NaTi3Se6 (P-3m1)

NaTi3Se6 was built from LiTi3Se6 (P3m1; itself made from LiTi3S6 by substitution) by replacing Li by Na.

How was it computed?
The geometry is from PBE+D3(BJ) (VASP, 520 eV cutoff) under symmetry constraints.

Computing times, on virtual CPUs of a shared server
Method | k-points | One run
PBE+D3(BJ) (VASP) | 11×11×2 | 4.4 min on 2 CPUs
r2SCAN+rVV10 (VASP) | 11×11×2 | 24 min on 2 CPUs
One run is the wall time to compute the 10-atom cell from scratch, at fixed geometry with those k-points, plus any analysis of its bands, orbitals and charges, which differs between methods.

The density of states is a broadened average over interpolated bands, and can be 20% or more from the value at the Fermi level itself.

Where are the atoms?
The crystal is trigonal (P-3m1). Its primitive cell in POSCAR format:
NaTi3Se6
1.0
3.5365 0 0
-1.7682 3.0627 0
0 0 18.8481
Na Ti Se
1 3 6
Direct
0.3333 0.6667 0.5
0.3333 0.6667 0.6923
0.3333 0.6667 0.3077
0.3333 0.6667 0
0 0 0.2281
0.6667 0.3333 0.7719
0.6667 0.3333 0.0813
0 0 0.9187
0.6667 0.3333 0.3922
0 0 0.6078

What does the calculation predict?
Formation energy (eV/atom): PBE+D3(BJ) gives −1.157
Volume per atom (Å³): PBE+D3(BJ) gives 20.41
Density of states at E_F (states/eV per atom): PBE+D3(BJ) gives 0.44

It has no band gap in PBE+D3(BJ), and the states at the Fermi level are mainly Ti d. The tight-binding model GFN1-xTB disagrees on the density of states at E_F, giving 1.42 states/eV per atom.